Relaxed structures: Ti2CrZn

Films of Ti2CrZn with (110) faces were cut to different thicknesses. Each has the bulk's composition, and bare surfaces. Indices refer to the conventional cell of the ordered crystal (P4/mmm). The in-plane lattice was held at the bulk's, and all atoms relaxed.

Ti2CrZn (P4/mmm), relaxed in r2SCAN+rVV10:
{"group": "P4/mmm", "cell": {"a": 3.078, "c": 6.113}, "sites": [["Cr", "1c", 0.5, 0.5, 0], ["Ti", "2g", 0, 0, 0.2285], ["Zn", "1d", 0.5, 0.5, 0.5]]}

The (110) surface of Ti2CrZn (P4/mmm), 4.3 Å film, relaxed in r2SCAN:
8
Lattice="6.1411 0 0 0 4.3634 0 0 0 15.1632" pbc="T T F"
Ti 1.353 2.182 6.52
Ti 4.788 2.182 6.52
Zn 3.071 0 6.604
Cr 0 0 6.7
Cr 0 2.182 8.463
Ti 1.353 0 8.643
Ti 4.788 0 8.643
Zn 3.071 2.182 8.559

The (110) surface of Ti2CrZn (P4/mmm), 4.3 Å film, relaxed in PBEsol:
8
Lattice="6.0834 0 0 0 4.3277 0 0 0 15.1632" pbc="T T F"
Ti 1.348 2.164 6.531
Ti 4.736 2.164 6.531
Zn 3.042 0 6.584
Cr 0 0 6.711
Cr 0 2.164 8.452
Ti 1.348 0 8.632
Ti 4.736 0 8.632
Zn 3.042 2.164 8.58

The (110) surface of Ti2CrZn (P4/mmm), 4.3 Å film, relaxed in r2SCAN+rVV10:
8
Lattice="6.1133 0 0 0 4.3532 0 0 0 15.1632" pbc="T T F"
Ti 1.351 2.177 6.516
Ti 4.762 2.177 6.516
Zn 3.057 0 6.602
Cr 0 0 6.698
Cr 0 2.177 8.465
Ti 1.351 0 8.647
Ti 4.762 0 8.647
Zn 3.057 2.177 8.561

The (110) surface of Ti2CrZn (P4/mmm), 6.5 Å film, relaxed in r2SCAN:
12
Lattice="6.1411 0 0 0 4.3634 0 0 0 17.3265" pbc="T T F"
Ti 1.344 2.182 6.486
Ti 4.797 2.182 6.486
Zn 3.071 0 6.557
Cr 0 0 6.652
Ti 1.393 0 8.663
Ti 4.748 0 8.663
Cr 0 2.182 8.663
Zn 3.071 2.182 8.663
Cr 0 0 10.675
Zn 3.071 0 10.77
Ti 1.344 2.182 10.84
Ti 4.797 2.182 10.84

The (110) surface of Ti2CrZn (P4/mmm), 6.5 Å film, relaxed in PBEsol:
12
Lattice="6.0834 0 0 0 4.3277 0 0 0 17.3265" pbc="T T F"
Zn 3.042 0 6.545
Ti 1.335 2.164 6.498
Ti 4.748 2.164 6.498
Cr 0 0 6.679
Ti 1.389 0 8.663
Ti 4.694 0 8.663
Cr 0 2.164 8.663
Zn 3.042 2.164 8.663
Cr 0 0 10.647
Zn 3.042 0 10.782
Ti 1.335 2.164 10.828
Ti 4.748 2.164 10.828

The (110) surface of Ti2CrZn (P4/mmm), 6.5 Å film, relaxed in r2SCAN+rVV10:
12
Lattice="6.1133 0 0 0 4.3532 0 0 0 17.3265" pbc="T T F"
Ti 1.345 2.177 6.483
Ti 4.768 2.177 6.483
Zn 3.057 0 6.556
Cr 0 0 6.651
Ti 1.39 0 8.663
Ti 4.723 0 8.663
Cr 0 2.177 8.663
Zn 3.057 2.177 8.663
Cr 0 0 10.675
Zn 3.057 0 10.771
Ti 1.345 2.177 10.844
Ti 4.768 2.177 10.844

The (110) surface of Ti2CrZn (P4/mmm), 8.7 Å film, relaxed in r2SCAN:
16
Lattice="6.1411 0 0 0 4.3634 0 0 0 19.4897" pbc="T T F"
Zn 3.071 0 6.535
Ti 1.354 2.182 6.508
Ti 4.787 2.182 6.508
Cr 0 0 6.641
Ti 1.403 0 8.639
Ti 4.739 0 8.639
Cr 0 2.182 8.647
Zn 3.071 2.182 8.615
Cr 0 0 10.843
Zn 3.071 0 10.875
Ti 1.403 2.182 10.85
Ti 4.739 2.182 10.85
Cr 0 2.182 12.849
Ti 1.354 0 12.982
Ti 4.787 0 12.982
Zn 3.071 2.182 12.954

The (110) surface of Ti2CrZn (P4/mmm), 8.7 Å film, relaxed in PBEsol:
16
Lattice="6.0834 0 0 0 4.3277 0 0 0 19.4897" pbc="T T F"
Zn 3.042 0 6.542
Ti 1.336 2.164 6.511
Ti 4.747 2.164 6.511
Cr 0 0 6.69
Ti 1.392 0 8.648
Ti 4.691 0 8.648
Zn 3.042 2.164 8.62
Cr 0 2.164 8.662
Cr 0 0 10.827
Ti 1.392 2.164 10.842
Ti 4.691 2.164 10.842
Zn 3.042 0 10.869
Cr 0 2.164 12.8
Zn 3.042 2.164 12.948
Ti 1.336 0 12.979
Ti 4.747 0 12.979

The (110) surface of Ti2CrZn (P4/mmm), 8.7 Å film, relaxed in r2SCAN+rVV10:
16
Lattice="6.1133 0 0 0 4.3532 0 0 0 19.4897" pbc="T T F"
Zn 3.057 0 6.539
Ti 1.353 2.177 6.505
Ti 4.76 2.177 6.505
Cr 0 0 6.642
Ti 1.4 0 8.642
Ti 4.714 0 8.642
Cr 0 2.177 8.649
Zn 3.057 2.177 8.618
Cr 0 0 10.841
Ti 1.4 2.177 10.847
Ti 4.714 2.177 10.847
Zn 3.057 0 10.871
Cr 0 2.177 12.848
Ti 1.353 0 12.984
Ti 4.76 0 12.984
Zn 3.057 2.177 12.95

The (110) surface of Ti2CrZn (P4/mmm), 10.8 Å film, relaxed in r2SCAN:
20
Lattice="6.1411 0 0 0 4.3634 0 0 0 21.6529" pbc="T T F"
Zn 3.071 0 6.536
Ti 1.35 2.182 6.505
Ti 4.791 2.182 6.505
Cr 0 0 6.624
Ti 1.401 0 8.644
Ti 4.74 0 8.644
Cr 0 2.182 8.632
Zn 3.071 2.182 8.629
Cr 0 0 10.826
Zn 3.071 0 10.826
Ti 1.408 2.182 10.826
Ti 4.733 2.182 10.826
Ti 1.401 0 13.009
Ti 4.74 0 13.009
Cr 0 2.182 13.021
Zn 3.071 2.182 13.024
Cr 0 0 15.029
Zn 3.071 0 15.117
Ti 1.35 2.182 15.148
Ti 4.791 2.182 15.148

The (110) surface of Ti2CrZn (P4/mmm), 10.8 Å film, relaxed in PBEsol:
20
Lattice="6.0834 0 0 0 4.3277 0 0 0 21.6529" pbc="T T F"
Ti 1.335 2.164 6.52
Ti 4.748 2.164 6.52
Zn 3.042 0 6.552
Cr 0 0 6.679
Zn 3.042 2.164 8.638
Ti 1.392 0 8.662
Ti 4.691 0 8.662
Cr 0 2.164 8.655
Cr 0 0 10.826
Zn 3.042 0 10.826
Ti 1.396 2.164 10.826
Ti 4.687 2.164 10.826
Ti 1.392 0 12.991
Ti 4.691 0 12.991
Cr 0 2.164 12.998
Zn 3.042 2.164 13.015
Cr 0 0 14.974
Zn 3.042 0 15.101
Ti 1.335 2.164 15.133
Ti 4.748 2.164 15.133

The (110) surface of Ti2CrZn (P4/mmm), 10.8 Å film, relaxed in r2SCAN+rVV10:
20
Lattice="6.1133 0 0 0 4.3532 0 0 0 21.6529" pbc="T T F"
Zn 3.057 0 6.542
Ti 1.351 2.177 6.506
Ti 4.762 2.177 6.506
Cr 0 0 6.627
Ti 1.399 0 8.65
Ti 4.714 0 8.65
Cr 0 2.177 8.636
Zn 3.057 2.177 8.633
Cr 0 0 10.826
Zn 3.057 0 10.826
Ti 1.405 2.177 10.826
Ti 4.708 2.177 10.826
Ti 1.399 0 13.003
Ti 4.714 0 13.003
Cr 0 2.177 13.017
Zn 3.057 2.177 13.02
Cr 0 0 15.026
Zn 3.057 0 15.111
Ti 1.351 2.177 15.147
Ti 4.762 2.177 15.147
